Orthorhombic Rh5Co from first principles

Rh5Co was derived from Ir5Co (Cmmm) by replacing Ir by Rh.

How was it computed?
Structure relaxed by PBEsol in the program VASP. Also run on that structure: r2SCAN (VASP). Relaxed separately: the machine-learned potential SevenNet-0.

Computing times, on virtual CPUs of a shared AMD EPYC server
Method | k-points | One run
PBEsol (VASP) | 11×11×11 | not given
r2SCAN (VASP) | 11×11×11 | not given
SevenNet-0 | n/a | under 1 s on 1 CPU
PBEsol+DMFT (w2dynamics) | 10×10×10 | 15 min on 16 CPUs
One run is the wall time to compute the 6-atom cell from scratch, at fixed geometry with those k-points, plus any analysis of its bands, orbitals and charges, which differs between methods. DMFT's k-points and times are for primitive cells, which can have fewer atoms, and one run covers its bands and all the iterations of its loop.

The density of states is a broadened average over interpolated bands, and can be 20% or more from the value at the Fermi level itself. The spins were started parallel, and another order may lie lower.

Where are the atoms?
The crystal is orthorhombic (Cmmm). Its primitive cell in POSCAR format:
Rh5Co
1.0
1.8709 -5.5955 0
1.8709 5.5955 0
0 0 3.7364
Co Rh
1 5
Direct
0 0 0
0.5 0.5 0.5
0.6649 0.3351 0
0.3351 0.6649 0
0.8363 0.1637 0.5
0.1637 0.8363 0.5

What is known of its stability?
At 0 K, SevenNet-0 finds no imaginary vibration in a supercell of 48 atoms. In PBEsol it is unstable against its elements.

What does the calculation predict?
Property | PBEsol | SevenNet-0 | r2SCAN
Formation energy (eV/atom) | 0.046 | 0.036 | n/a
Spin moment per atom (μB) | 0.31 | n/a | 0.63
Volume per atom (Å³) | 13.04 | 13.68 | n/a
Bulk modulus (GPa) | n/a | 253 | n/a
Density of states at E_F (states/eV per atom) | 1.52 | n/a | 1.08

It has no band gap in PBEsol, and the states at the Fermi level are mainly Rh d and Co d. Dynamical mean-field theory (PBEsol+DMFT in w2dynamics; U = 7.3 eV and J = 0.88 eV on Co d; U = 4.5 eV and J = 0.67 eV on Rh d) describes the paramagnet at 600 K. Such results depend on U and J. The paramagnet is a Fermi liquid. It has a mass enhancement of 1.5 and unscreened d moments of up to 0.8 μB.